Relaxed structures: MnNiSe2

Films of MnNiSe2 with (10-10) faces were cut to different thicknesses. Each has the bulk's composition, and bare surfaces. The in-plane lattice was held at the bulk's, and all atoms relaxed.

MnNiSe2 (P-3m1), spin-polarized, relaxed in r2SCAN:
{"group": "P-3m1", "cell": {"a": 3.78, "c": 6.027}, "sites": [["Mn", "1b", 0, 0, 0.5], ["Ni", "1a", 0, 0, 0], ["Se", "2d", "1/3", "2/3", 0.7704]]}

The (10-10) surface of MnNiSe2 (P-3m1), 6.3 Å film, spin-polarized, relaxed in r2SCAN:
8
Lattice="3.727 0 0 0 5.9242 0 0 0 18.2463" pbc="T T F"
Se 0 4.604 6.438
Mn 1.864 3.174 7.567
Ni 1.864 5.767 7.675
Se 0 1.394 8.318
Se 1.864 4.53 9.928
Ni 0 0.157 10.571
Mn 0 2.75 10.68
Se 1.864 1.32 11.808

The (10-10) surface of MnNiSe2 (P-3m1), 6.3 Å film, spin-polarized, relaxed in PBEsol:
8
Lattice="3.6345 0 0 0 5.5229 0 0 0 18.2463" pbc="T T F"
Se 0 4.245 6.535
Mn 1.817 2.889 7.653
Ni 1.817 5.451 7.695
Se 0 1.307 8.434
Se 1.817 4.216 9.812
Ni 0 0.072 10.551
Mn 0 2.634 10.593
Se 1.817 1.278 11.711

The (10-10) surface of MnNiSe2 (P-3m1), 9.4 Å film, spin-polarized, relaxed in r2SCAN:
12
Lattice="3.727 0 0 0 5.9242 0 0 0 21.394" pbc="T T F"
Se 0 4.631 6.276
Mn 1.864 3.144 7.386
Ni 1.864 5.811 7.515
Se 0 1.438 8.313
Se 1.864 4.573 9.681
Ni 0 0 10.697
Mn 0 2.962 10.697
Se 1.864 1.351 11.713
Se 0 4.486 13.081
Ni 1.864 0.113 13.879
Mn 1.864 2.78 14.008
Se 0 1.294 15.118

The (10-10) surface of MnNiSe2 (P-3m1), 9.4 Å film, spin-polarized, relaxed in PBEsol:
12
Lattice="3.6345 0 0 0 5.5229 0 0 0 21.394" pbc="T T F"
Se 0 4.285 6.508
Mn 1.817 2.891 7.595
Ni 1.817 5.494 7.657
Se 0 1.341 8.498
Se 1.817 4.235 9.719
Ni 0 0 10.697
Mn 0 2.761 10.697
Se 1.817 1.288 11.675
Se 0 4.182 12.896
Ni 1.817 0.029 13.737
Mn 1.817 2.632 13.799
Se 0 1.238 14.886

The (10-10) surface of MnNiSe2 (P-3m1), 12.6 Å film, spin-polarized, relaxed in r2SCAN:
16
Lattice="3.727 0 0 0 5.9242 0 0 0 24.5418" pbc="T T F"
Se 0 4.632 6.176
Mn 1.864 3.144 7.298
Ni 1.864 5.798 7.419
Se 0 1.435 8.247
Se 1.864 4.599 9.587
Ni 0 0.025 10.631
Mn 0 2.923 10.56
Se 1.864 1.385 11.707
Se 0 4.539 12.835
Ni 1.864 5.899 13.911
Mn 1.864 3.001 13.982
Se 0 1.325 14.955
Se 1.864 4.489 16.295
Ni 0 0.126 17.123
Mn 0 2.781 17.244
Se 1.864 1.292 18.365

The (10-10) surface of MnNiSe2 (P-3m1), 12.6 Å film, spin-polarized, relaxed in PBEsol:
16
Lattice="3.6345 0 0 0 5.5229 0 0 0 24.5418" pbc="T T F"
Se 0 4.314 6.51
Mn 1.817 2.913 7.606
Ni 1.817 5.518 7.652
Se 0 1.357 8.5
Se 1.817 4.268 9.722
Ni 0 0.04 10.702
Mn 0 2.77 10.669
Se 1.817 1.327 11.737
Se 0 4.196 12.805
Ni 1.817 5.483 13.84
Mn 1.817 2.752 13.873
Se 0 1.255 14.82
Se 1.817 4.166 16.042
Ni 0 0.005 16.89
Mn 0 2.609 16.935
Se 1.817 1.208 18.032
